Relaxed structures: Pb2CdSnTe4

A uniaxial stress strained Pb2CdSnTe4 along [100]. Positive strain is tensile. Indices refer to the conventional cell of the ordered crystal (Cccm). On the tetragonal axes of the simpler crystal in which Pb and Cd aren't told apart, [100] is of the type <110>. The atoms and the rest of the lattice relaxed, so that the only stress is the imposed one.

Pb2CdSnTe4 (Cccm), relaxed in PBEsol (VASP):
{"group": "Cccm", "cell": {"a": 8.885, "b": 12.593, "c": 8.91}, "sites": [["Cd", "4a", 0, 0, 0.25], ["Pb", "4b", 0, 0.5, 0.25], ["Pb", "4e", 0.25, 0.25, 0], ["Sn", "4f", 0.25, 0.25, 0.5], ["Te", "8h", 0, 0.243, 0.25], ["Te", "8l", 0.235, 0.0033, 0.5]]}

Pb2CdSnTe4 (Cccm), -1.6% uniaxial strain along [100], relaxed in r2SCAN (VASP):
{"group": "Cccm", "cell": {"a": 8.873, "b": 12.776, "c": 9.103}, "sites": [["Cd", "4a", 0, 0, 0.25], ["Pb", "4b", 0, 0.5, 0.25], ["Pb", "4e", 0.25, 0.25, 0], ["Sn", "4f", 0.25, 0.25, 0.5], ["Te", "8h", 0, 0.2434, 0.25], ["Te", "8l", 0.2357, 0.0034, 0.5]]}

Pb2CdSnTe4 (Cccm), -1.6% uniaxial strain along [100], relaxed in PBEsol (VASP):
{"group": "Cccm", "cell": {"a": 8.743, "b": 12.601, "c": 8.996}, "sites": [["Cd", "4a", 0, 0, 0.25], ["Pb", "4b", 0, 0.5, 0.25], ["Pb", "4e", 0.25, 0.25, 0], ["Sn", "4f", 0.25, 0.25, 0.5], ["Te", "8h", 0, 0.2431, 0.25], ["Te", "8l", 0.2351, 0.0033, 0.5]]}

Pb2CdSnTe4 (Cccm), -0.8% uniaxial strain along [100], relaxed in r2SCAN (VASP):
{"group": "Cccm", "cell": {"a": 8.945, "b": 12.77, "c": 9.062}, "sites": [["Cd", "4a", 0, 0, 0.25], ["Pb", "4b", 0, 0.5, 0.25], ["Pb", "4e", 0.25, 0.25, 0], ["Sn", "4f", 0.25, 0.25, 0.5], ["Te", "8h", 0, 0.2433, 0.25], ["Te", "8l", 0.2357, 0.0034, 0.5]]}

Pb2CdSnTe4 (Cccm), -0.8% uniaxial strain along [100], relaxed in PBEsol (VASP):
{"group": "Cccm", "cell": {"a": 8.814, "b": 12.597, "c": 8.952}, "sites": [["Cd", "4a", 0, 0, 0.25], ["Pb", "4b", 0, 0.5, 0.25], ["Pb", "4e", 0.25, 0.25, 0], ["Sn", "4f", 0.25, 0.25, 0.5], ["Te", "8h", 0, 0.2431, 0.25], ["Te", "8l", 0.235, 0.0033, 0.5]]}

Pb2CdSnTe4 (Cccm), +0.8% uniaxial strain along [100], relaxed in r2SCAN (VASP):
{"group": "Cccm", "cell": {"a": 9.089, "b": 12.756, "c": 8.984}, "sites": [["Cd", "4a", 0, 0, 0.25], ["Pb", "4b", 0, 0.5, 0.25], ["Pb", "4e", 0.25, 0.25, 0], ["Sn", "4f", 0.25, 0.25, 0.5], ["Te", "8h", 0, 0.243, 0.25], ["Te", "8l", 0.2358, 0.0033, 0.5]]}

Pb2CdSnTe4 (Cccm), +0.8% uniaxial strain along [100], relaxed in PBEsol (VASP):
{"group": "Cccm", "cell": {"a": 8.956, "b": 12.588, "c": 8.868}, "sites": [["Cd", "4a", 0, 0, 0.25], ["Pb", "4b", 0, 0.5, 0.25], ["Pb", "4e", 0.25, 0.25, 0], ["Sn", "4f", 0.25, 0.25, 0.5], ["Te", "8h", 0, 0.2428, 0.25], ["Te", "8l", 0.2351, 0.0033, 0.5]]}

Pb2CdSnTe4 (Cccm), +1.6% uniaxial strain along [100], relaxed in r2SCAN (VASP):
{"group": "Cccm", "cell": {"a": 9.161, "b": 12.747, "c": 8.947}, "sites": [["Cd", "4a", 0, 0, 0.25], ["Pb", "4b", 0, 0.5, 0.25], ["Pb", "4e", 0.25, 0.25, 0], ["Sn", "4f", 0.25, 0.25, 0.5], ["Te", "8h", 0, 0.2428, 0.25], ["Te", "8l", 0.236, 0.0033, 0.5]]}

Pb2CdSnTe4 (Cccm), +1.6% uniaxial strain along [100], relaxed in PBEsol (VASP):
{"group": "Cccm", "cell": {"a": 9.028, "b": 12.581, "c": 8.827}, "sites": [["Cd", "4a", 0, 0, 0.25], ["Pb", "4b", 0, 0.5, 0.25], ["Pb", "4e", 0.25, 0.25, 0], ["Sn", "4f", 0.25, 0.25, 0.5], ["Te", "8h", 0, 0.2427, 0.25], ["Te", "8l", 0.2352, 0.0032, 0.5]]}

Pb2CdSnTe4 (Cccm), +1.6% uniaxial strain along [100], other dimensions held, relaxed in r2SCAN (VASP):
{"group": "Cccm", "cell": {"a": 9.161, "b": 12.764, "c": 9.023}, "sites": [["Cd", "4a", 0, 0, 0.25], ["Pb", "4b", 0, 0.5, 0.25], ["Pb", "4e", 0.25, 0.25, 0], ["Sn", "4f", 0.25, 0.25, 0.5], ["Te", "8h", 0, 0.2424, 0.25], ["Te", "8l", 0.2365, 0.0033, 0.5]]}

Pb2CdSnTe4 (Cccm), +1.6% uniaxial strain along [100], other dimensions held, relaxed in PBEsol (VASP):
{"group": "Cccm", "cell": {"a": 9.028, "b": 12.593, "c": 8.909}, "sites": [["Cd", "4a", 0, 0, 0.25], ["Pb", "4b", 0, 0.5, 0.25], ["Pb", "4e", 0.25, 0.25, 0], ["Sn", "4f", 0.25, 0.25, 0.5], ["Te", "8h", 0, 0.2423, 0.25], ["Te", "8l", 0.2357, 0.0032, 0.5]]}
